Relaxed structures: Hf4CN2

In Hf4CN2, every Hf atom was replaced by Ti or Zr. Each began in the structure of Hf4CN2, and the atoms and the lattice relaxed within its symmetry.

Hf4CN2 (I4/mmm), relaxed in SG4 (VASP):
{"group": "I4/mmm", "cell": {"a": 4.502, "c": 9.153}, "sites": [["C", "2b", 0, 0, 0.5], ["Hf", "4c", 0, 0.5, 0], ["Hf", "4e", 0, 0, 0.2611], ["N", "4d", 0, 0.5, 0.25]]}

Hf4CN2 (I4/mmm), relaxed in r2SCAN+SOC (our DFT code):
{"group": "I4/mmm", "cell": {"a": 4.53, "c": 9.221}, "sites": [["C", "2b", 0, 0, 0.5], ["Hf", "4c", 0, 0.5, 0], ["Hf", "4e", 0, 0, 0.2614], ["N", "4d", 0, 0.5, 0.25]]}

Hf4CN2 (I4/mmm), relaxed in HSE06 (our DFT code):
{"group": "I4/mmm", "cell": {"a": 4.528, "c": 9.256}, "sites": [["C", "2b", 0, 0, 0.5], ["Hf", "4c", 0, 0.5, 0], ["Hf", "4e", 0, 0, 0.2624], ["N", "4d", 0, 0.5, 0.25]]}

Hf4CN2 (I4/mmm), relaxed in rev-vdW-DF2 (CP2K):
{"group": "I4/mmm", "cell": {"a": 4.517, "c": 9.189}, "sites": [["C", "2b", 0, 0, 0.5], ["Hf", "4c", 0, 0.5, 0], ["Hf", "4e", 0, 0, 0.2615], ["N", "4d", 0, 0.5, 0.25]]}

Ti4CN2 (I4/mmm), relaxed in SG4 (VASP):
{"group": "I4/mmm", "cell": {"a": 4.205, "c": 8.523}, "sites": [["C", "2b", 0, 0, 0.5], ["N", "4d", 0, 0.5, 0.25], ["Ti", "4c", 0, 0.5, 0], ["Ti", "4e", 0, 0, 0.2636]]}

Ti4CN2 (I4/mmm), relaxed in r2SCAN+SOC (our DFT code):
{"group": "I4/mmm", "cell": {"a": 4.234, "c": 8.586}, "sites": [["C", "2b", 0, 0, 0.5], ["N", "4d", 0, 0.5, 0.25], ["Ti", "4c", 0, 0.5, 0], ["Ti", "4e", 0, 0, 0.2643]]}

Ti4CN2 (I4/mmm), relaxed in HSE06 (our DFT code):
{"group": "I4/mmm", "cell": {"a": 4.208, "c": 8.551}, "sites": [["C", "2b", 0, 0, 0.5], ["N", "4d", 0, 0.5, 0.25], ["Ti", "4c", 0, 0.5, 0], ["Ti", "4e", 0, 0, 0.2653]]}

Ti4CN2 (I4/mmm), relaxed in rev-vdW-DF2 (CP2K):
{"group": "I4/mmm", "cell": {"a": 4.234, "c": 8.571}, "sites": [["C", "2b", 0, 0, 0.5], ["N", "4d", 0, 0.5, 0.25], ["Ti", "4c", 0, 0.5, 0], ["Ti", "4e", 0, 0, 0.2637]]}

Zr4CN2 (I4/mmm), relaxed in r2SCAN (our DFT code):
{"group": "I4/mmm", "cell": {"a": 4.604, "c": 9.38}, "sites": [["C", "2b", 0, 0, 0.5], ["N", "4d", 0, 0.5, 0.25], ["Zr", "4c", 0, 0.5, 0], ["Zr", "4e", 0, 0, 0.2628]]}

Zr4CN2 (I4/mmm), relaxed in r2SCAN+SOC (our DFT code):
{"group": "I4/mmm", "cell": {"a": 4.605, "c": 9.378}, "sites": [["C", "2b", 0, 0, 0.5], ["N", "4d", 0, 0.5, 0.25], ["Zr", "4c", 0, 0.5, 0], ["Zr", "4e", 0, 0, 0.2628]]}

Zr4CN2 (I4/mmm), relaxed in HSE06 (our DFT code):
{"group": "I4/mmm", "cell": {"a": 4.579, "c": 9.351}, "sites": [["C", "2b", 0, 0, 0.5], ["N", "4d", 0, 0.5, 0.25], ["Zr", "4c", 0, 0.5, 0], ["Zr", "4e", 0, 0, 0.2633]]}

Zr4CN2 (I4/mmm), relaxed in rev-vdW-DF2 (CP2K):
{"group": "I4/mmm", "cell": {"a": 4.597, "c": 9.329}, "sites": [["C", "2b", 0, 0, 0.5], ["N", "4d", 0, 0.5, 0.25], ["Zr", "4c", 0, 0.5, 0], ["Zr", "4e", 0, 0, 0.2619]]}

Ti4CN2 (I4/mmm), held on the lattice of Hf4CN2, relaxed in r2SCAN (our DFT code):
{"group": "I4/mmm", "cell": {"a": 4.533, "c": 9.236}, "sites": [["C", "2b", 0, 0, 0.5], ["N", "4d", 0, 0.5, 0.25], ["Ti", "4c", 0, 0.5, 0], ["Ti", "4e", 0, 0, 0.2744]]}

Ti4CN2 (I4/mmm), held on the lattice of Hf4CN2, relaxed in r2SCAN+SOC (our DFT code):
{"group": "I4/mmm", "cell": {"a": 4.53, "c": 9.221}, "sites": [["C", "2b", 0, 0, 0.5], ["N", "4d", 0, 0.5, 0.25], ["Ti", "4c", 0, 0.5, 0], ["Ti", "4e", 0, 0, 0.2742]]}

Ti4CN2 (I4/mmm), held on the lattice of Hf4CN2, relaxed in HSE06 (our DFT code):
{"group": "I4/mmm", "cell": {"a": 4.528, "c": 9.256}, "sites": [["C", "2b", 0, 0, 0.5], ["N", "4d", 0, 0.5, 0.25], ["Ti", "4c", 0, 0.5, 0], ["Ti", "4e", 0, 0, 0.2768]]}

Ti4CN2 (I4/mmm), held on the lattice of Hf4CN2, relaxed in rev-vdW-DF2 (CP2K):
{"group": "I4/mmm", "cell": {"a": 4.517, "c": 9.188}, "sites": [["C", "2b", 0, 0, 0.5], ["N", "4d", 0, 0.5, 0.25], ["Ti", "4c", 0, 0.5, 0], ["Ti", "4e", 0, 0, 0.2732]]}
